Relaxed structures: Ga3PSb2

A uniaxial stress strained Ga3PSb2 along [11-20]. Positive strain is tensile. Indices refer to the conventional cell of the ordered crystal (P3m1). On the cubic axes of the simpler crystal in which P and Sb aren't told apart, [11-20] is of the type <110>. The atoms and the rest of the lattice relaxed, so that the only stress is the imposed one.

Ga3PSb2 (P3m1), +1% uniaxial strain along [11-20], relaxed in PBEsol (VASP):
{"group": "Cm", "cell": {"a": 7.195, "b": 4.21, "c": 10.21, "beta": 90.22}, "sites": [["Ga", "2a", 0.0002, 0, 0.9813], ["Ga", "2a", 0.1656, 0.5, 0.3342], ["Ga", "2a", 0.3327, 0, 0.6856], ["P", "2a", 0.3339, 0, 0.9163], ["Sb", "2a", 0.0003, 0, 0.241], ["Sb", "2a", 0.1673, 0.5, 0.5916]]}

Ga3PSb2 (P3m1), +2% uniaxial strain along [11-20], relaxed in PBEsol (VASP):
{"group": "Cm", "cell": {"a": 7.172, "b": 4.251, "c": 10.193, "beta": 90.45}, "sites": [["Ga", "2a", 0.0004, 0, 0.9812], ["Ga", "2a", 0.1647, 0.5, 0.3339], ["Ga", "2a", 0.332, 0, 0.6853], ["P", "2a", 0.3344, 0, 0.9164], ["Sb", "2a", 0.0006, 0, 0.2413], ["Sb", "2a", 0.1679, 0.5, 0.5919]]}

Ga3PSb2 (P3m1), +3% uniaxial strain along [11-20], relaxed in PBEsol (VASP):
{"group": "Cm", "cell": {"a": 7.15, "b": 4.293, "c": 10.176, "beta": 90.68}, "sites": [["Ga", "2a", 0.0005, 0, 0.9811], ["Ga", "2a", 0.1639, 0.5, 0.3336], ["Ga", "2a", 0.3314, 0, 0.685], ["P", "2a", 0.3348, 0, 0.9165], ["Sb", "2a", 0.001, 0, 0.2416], ["Sb", "2a", 0.1685, 0.5, 0.5922]]}

Ga3PSb2 (P3m1), +3% uniaxial strain along [11-20], other dimensions held, relaxed in PBEsol (VASP):
{"group": "Cm", "cell": {"a": 7.219, "b": 4.293, "c": 10.227, "beta": 90.0}, "sites": [["Ga", "2a", 0.1642, 0.5, 0.3337], ["Ga", "2a", 0.332, 0, 0.6849], ["Ga", "2a", 0.5, 0.5, 0.9813], ["P", "2a", 0.3341, 0, 0.9161], ["Sb", "2a", 0.001, 0, 0.2418], ["Sb", "2a", 0.1688, 0.5, 0.5922]]}
